Relaxed structures: Sc4SnC2Se

In Sc4SnC2Se, every Sc atom was replaced by Al or In. Each began in the structure of Sc4SnC2Se, and the atoms and the lattice relaxed within its symmetry.

Sc4SnC2Se (P-6m2), relaxed in PBEsol (Quantum ESPRESSO):
{"group": "P-6m2", "cell": {"a": 3.404, "c": 13.468}, "sites": [["C", "2h", "1/3", "2/3", 0.2706], ["Sc", "2g", 0, 0, 0.1835], ["Sc", "2i", "2/3", "1/3", 0.3619], ["Se", "1b", 0, 0, 0.5], ["Sn", "1e", "2/3", "1/3", 0]]}

Sc4SnC2Se (P-6m2), relaxed in optB86b-vdW (VASP):
{"group": "P-6m2", "cell": {"a": 3.428, "c": 13.525}, "sites": [["C", "2h", "1/3", "2/3", 0.2701], ["Sc", "2g", 0, 0, 0.1829], ["Sc", "2i", "2/3", "1/3", 0.3614], ["Se", "1b", 0, 0, 0.5], ["Sn", "1e", "2/3", "1/3", 0]]}

Al4SnC2Se (P-6m2), relaxed in PBEsol (Quantum ESPRESSO):
{"group": "P-6m2", "cell": {"a": 3.221, "c": 12.437}, "sites": [["Al", "2g", 0, 0, 0.1903], ["Al", "2i", "2/3", "1/3", 0.3551], ["C", "2h", "1/3", "2/3", 0.2708], ["Se", "1b", 0, 0, 0.5], ["Sn", "1e", "2/3", "1/3", 0]]}

Al4SnC2Se (P-6m2), relaxed in optB86b-vdW (VASP):
{"group": "P-6m2", "cell": {"a": 3.24, "c": 12.518}, "sites": [["Al", "2g", 0, 0, 0.1907], ["Al", "2i", "2/3", "1/3", 0.355], ["C", "2h", "1/3", "2/3", 0.271], ["Se", "1b", 0, 0, 0.5], ["Sn", "1e", "2/3", "1/3", 0]]}

Al4SnC2Se (P-6m2), relaxed in LDA (SIESTA):
{"group": "P-6m2", "cell": {"a": 3.207, "c": 12.379}, "sites": [["Al", "2g", 0, 0, 0.1891], ["Al", "2i", "2/3", "1/3", 0.354], ["C", "2h", "1/3", "2/3", 0.2701], ["Se", "1b", 0, 0, 0.5], ["Sn", "1e", "2/3", "1/3", 0]]}

In4SnC2Se (P-6m2), relaxed in PBEsol (Quantum ESPRESSO):
{"group": "P-6m2", "cell": {"a": 3.557, "c": 13.686}, "sites": [["C", "2h", "1/3", "2/3", 0.2676], ["In", "2g", 0, 0, 0.1797], ["In", "2i", "2/3", "1/3", 0.3577], ["Se", "1b", 0, 0, 0.5], ["Sn", "1e", "2/3", "1/3", 0]]}

In4SnC2Se (P-6m2), relaxed in optB86b-vdW (VASP):
{"group": "P-6m2", "cell": {"a": 3.588, "c": 13.819}, "sites": [["C", "2h", "1/3", "2/3", 0.2678], ["In", "2g", 0, 0, 0.1799], ["In", "2i", "2/3", "1/3", 0.3577], ["Se", "1b", 0, 0, 0.5], ["Sn", "1e", "2/3", "1/3", 0]]}

In4SnC2Se (P-6m2), relaxed in LDA (SIESTA):
{"group": "P-6m2", "cell": {"a": 3.549, "c": 13.582}, "sites": [["C", "2h", "1/3", "2/3", 0.2665], ["In", "2g", 0, 0, 0.1777], ["In", "2i", "2/3", "1/3", 0.3566], ["Se", "1b", 0, 0, 0.5], ["Sn", "1e", "2/3", "1/3", 0]]}

Al4SnC2Se (P-6m2), held on the lattice of Sc4SnC2Se, relaxed in r2SCAN (VASP):
{"group": "P-6m2", "cell": {"a": 3.45, "c": 13.557}, "sites": [["Al", "2g", 0, 0, 0.2075], ["Al", "2i", "2/3", "1/3", 0.3623], ["C", "2h", "1/3", "2/3", 0.2797], ["Se", "1b", 0, 0, 0.5], ["Sn", "1e", "2/3", "1/3", 0]]}

Al4SnC2Se (P-6m2), held on the lattice of Sc4SnC2Se, relaxed in PBEsol (Quantum ESPRESSO):
{"group": "P-6m2", "cell": {"a": 3.404, "c": 13.468}, "sites": [["Al", "2g", 0, 0, 0.2055], ["Al", "2i", "2/3", "1/3", 0.3617], ["C", "2h", "1/3", "2/3", 0.2785], ["Se", "1b", 0, 0, 0.5], ["Sn", "1e", "2/3", "1/3", 0]]}

Al4SnC2Se (P-6m2), held on the lattice of Sc4SnC2Se, relaxed in optB86b-vdW (VASP):
{"group": "P-6m2", "cell": {"a": 3.428, "c": 13.524}, "sites": [["Al", "2g", 0, 0, 0.2055], ["Al", "2i", "2/3", "1/3", 0.3615], ["C", "2h", "1/3", "2/3", 0.2785], ["Se", "1b", 0, 0, 0.5], ["Sn", "1e", "2/3", "1/3", 0]]}

Al4SnC2Se (P-6m2), held on the lattice of Sc4SnC2Se, relaxed in LDA (SIESTA):
{"group": "P-6m2", "cell": {"a": 3.378, "c": 13.383}, "sites": [["Al", "2g", 0, 0, 0.2039], ["Al", "2i", "2/3", "1/3", 0.3608], ["C", "2h", "1/3", "2/3", 0.2777], ["Se", "1b", 0, 0, 0.5], ["Sn", "1e", "2/3", "1/3", 0]]}
